Relaxed structures: Ti3Nb3Al2C4

In Ti3Nb3Al2C4, every Nb atom was replaced by Hf, Ta or W. Each began in the structure of Ti3Nb3Al2C4, and the atoms and the lattice relaxed within its symmetry.

Ti3Ta3Al2C4 (P-3m1), relaxed in PBEsol (GPAW):
{"group": "P-3m1", "cell": {"a": 3.08, "c": 18.636}, "sites": [["Al", "2c", 0, 0, 0.2515], ["C", "2d", "1/3", "2/3", 0.0678], ["C", "2d", "1/3", "2/3", 0.4285], ["Ta", "1b", 0, 0, 0.5], ["Ta", "2d", "1/3", "2/3", 0.8685], ["Ti", "1a", 0, 0, 0], ["Ti", "2d", "1/3", "2/3", 0.6297]]}

Ti3Hf3Al2C4 (P-3m1), held on the lattice of Ti3Nb3Al2C4, relaxed in PBEsol (GPAW):
{"group": "P-3m1", "cell": {"a": 3.083, "c": 18.655}, "sites": [["Al", "2c", 0, 0, 0.2542], ["C", "2d", "1/3", "2/3", 0.0655], ["C", "2d", "1/3", "2/3", 0.4246], ["Hf", "1b", 0, 0, 0.5], ["Hf", "2d", "1/3", "2/3", 0.8686], ["Ti", "1a", 0, 0, 0], ["Ti", "2d", "1/3", "2/3", 0.6308]]}
